Relaxed structures: InSe

In InSe, every In atom was replaced by Al or Ga. Each began in the structure of InSe, and the atoms and the lattice relaxed within its symmetry.

InSe (Pnnm), relaxed in HSE06 (our DFT code):
{"group": "Pnnm", "cell": {"a": 4.991, "b": 10.93, "c": 4.127}, "sites": [["In", "4g", 0.1167, 0.1177, 0], ["Se", "4g", 0.0506, 0.6533, 0]]}

InSe (Pnnm), relaxed in r2SCAN50 (our DFT code):
{"group": "Pnnm", "cell": {"a": 4.991, "b": 10.8, "c": 4.077}, "sites": [["In", "4g", 0.118, 0.1169, 0], ["Se", "4g", 0.0567, 0.6553, 0]]}

InSe (Pnnm), relaxed in optB88-vdW (CP2K):
{"group": "Pnnm", "cell": {"a": 4.634, "b": 11.302, "c": 4.215}, "sites": [["In", "4g", 0.1084, 0.119, 0], ["Se", "4g", 0.0117, 0.6474, 0]]}

AlSe (Pnnm), relaxed in r2SCAN (our DFT code):
{"group": "Pnnm", "cell": {"a": 5.907, "b": 9.45, "c": 3.823}, "sites": [["Al", "4g", 0.0747, 0.1285, 0], ["Se", "4g", 0.1779, 0.6658, 0]]}

AlSe (Pnnm), relaxed in HSE06 (our DFT code):
{"group": "Pnnm", "cell": {"a": 5.92, "b": 9.455, "c": 3.822}, "sites": [["Al", "4g", 0.0733, 0.1288, 0], ["Se", "4g", 0.1796, 0.6661, 0]]}

GaSe (Pnnm), relaxed in PBEsol (our DFT code) (doubtful: two programs disagree under PBEsol):
{"group": "Pnnm", "cell": {"a": 5.718, "b": 9.418, "c": 3.816}, "sites": [["Ga", "4g", 0.0687, 0.1239, 0], ["Se", "4g", 0.1676, 0.659, 0]]}

GaSe (Pnnm), relaxed in HSE06 (our DFT code):
{"group": "Pnnm", "cell": {"a": 5.913, "b": 9.334, "c": 3.853}, "sites": [["Ga", "4g", 0.0667, 0.126, 0], ["Se", "4g", 0.1822, 0.6623, 0]]}

GaSe (Pnnm), relaxed in r2SCAN50 (our DFT code):
{"group": "Pnnm", "cell": {"a": 5.838, "b": 9.24, "c": 3.808}, "sites": [["Ga", "4g", 0.0695, 0.1251, 0], ["Se", "4g", 0.1814, 0.664, 0]]}
